ScInSSe (R3m)

The starting structure is a calculated one from the Alexandria database (agm005198342).

PBEsol: plane-wave DFT (Quantum ESPRESSO), gave the structure
HSE06: hybrid DFT (VASP), at the PBEsol geometry
MACE-MPA-0: machine-learned potential, relaxed for itself
r2SCAN: meta-GGA DFT (VASP), relaxed for itself

Computing times, on virtual CPUs of a shared Intel Xeon server
Method | k-points | One run
PBEsol (Quantum ESPRESSO) | 11×11×11 | 1.8 min on 6 CPUs
r2SCAN (VASP) | 11×11×11 | not given
SCAN+rVV10 (VASP) | 11×11×11 | not given
HSE06 (VASP) | 6×6×6 | not given
HSEsol (VASP) | 6×6×6 | not given
MACE-MPA-0 | n/a | under 1 s on 1 CPU
One run is the wall time to compute the 4-atom cell from scratch, at fixed geometry with those k-points, plus any analysis of its bands, orbitals and charges, which differs between methods.

The formation energy's elemental references include the S8 molecule.

Property | Method and value
Band gap (eV) | PBEsol gives 0.00, HSE06 gives 0.48, r2SCAN gives 0.57
Formation energy (eV/atom) | PBEsol gives −1.254, MACE-MPA-0 gives −1.240, r2SCAN gives −1.425
Volume per atom (Å³) | PBEsol gives 22.91, MACE-MPA-0 gives 24.57, r2SCAN gives 24.48
Bulk modulus (GPa) | MACE-MPA-0 gives 29
Harmonic-mean electron mass (m_e) | r2SCAN gives 0.484
Harmonic-mean hole mass (m_e) | r2SCAN gives 0.31
Highest TO phonon at Γ (cm⁻¹) | MACE-MPA-0 gives 278, r2SCAN gives 298

It has no band gap in PBEsol.

At 0 K, PBEsol finds no imaginary vibration at the zone centre.

{"space_group": "R3m (No. 160, hexagonal axes)", "abc_angstrom": [3.748, 3.748, 22.591], "angles": [90, 90, 120], "sites": [["S", "3a", 0, 0, 0.3941], ["Sc", "3a", 0, 0, 0], ["Se", "3a", 0, 0, 0.5954], ["In", "3a", 0, 0, 0.1642]]}